Tetragonal Ba4Li3AgCu4As8 from first principles

This crystal was built from BaAgCuSb2 (P4/nmm) by replacing Sb by As, then replacing 75% of the Ag by Li in an ordered pattern.

Method
We optimised the atoms and lattice with plane-wave r2SCAN in our DFT code, keeping the symmetry. For comparison we relaxed it with the hybrid HSE06 (our DFT code) and PBEsol (our DFT code).

Computing times, on virtual CPUs of a shared AMD EPYC server
Method | k-points | One run
r2SCAN (our DFT code) | 5×5×5 | 2.1 min on 2 CPUs
PBEsol (our DFT code) | 5×5×5 | 2 min on 1 CPU
r2SCAN+SOC (our DFT code) | 5×5×5 | 3.5 min on 6 CPUs
MS0 (VASP) | 5×5×5 | not given
HSE06 (our DFT code) | 5×5×5 | 84 s on 16 CPUs
One run is the wall time to compute the 20-atom cell from scratch, at fixed geometry with those k-points, plus any analysis of its bands, orbitals and charges, which differs between methods.

HSE06 tends to make a metal's bands too wide and its moments too large, so a GGA is often nearer to measurement. The density of states is a broadened average over interpolated bands, and can be 20% or more from the value at the Fermi level itself. The k-mesh alone can make changes of about 3% in the density of states, so its trend here is hardly resolved.

Structure
data_Ba4Li3AgCu4As8
_symmetry_space_group_name_H-M 'I-42m'
_symmetry_Int_Tables_number 121
_cell_length_a 6.359
_cell_length_b 6.359
_cell_length_c 20.819
_cell_angle_alpha 90
_cell_angle_beta 90
_cell_angle_gamma 90
loop_
_atom_site_label
_atom_site_fract_x
_atom_site_fract_y
_atom_site_fract_z
Cu1 0.2492 0.2492 0.3069
Li1 0 0.5 0
Li2 0 0 0
Ag1 0 0 0.5
As1 0 0.5 0.25
As2 0 0 0.2496
As3 0.253 0.253 0.4277
Ba1 0.2511 0.2511 0.1253

Properties
Property | r2SCAN | HSE06 | PBEsol
Formation energy (eV/atom) | −0.767 | −0.733 | −0.686
Volume per atom (Å³) | 21.05 | 21.07 | 20.27
Bulk modulus (GPa) | n/a | n/a | 63
Density of states within 0.4 eV of E_F (states/eV per atom) | 0.38 | 0.30 | 0.37
Shear modulus (GPa) | n/a | n/a | 36
Debye temperature from elasticity (K) | n/a | n/a | 291

It has no band gap in r2SCAN, and the states at the Fermi level are mainly As p. It has none in HSE06 either.

Stability
At 0 K, the machine-learned potential SevenNet-0 finds no imaginary vibration in a supercell of 80 atoms. Its r2SCAN energy of mixing from BaAgCuAs2 and BaLiCuAs2 in the P4/nmm structure is −6 meV/atom.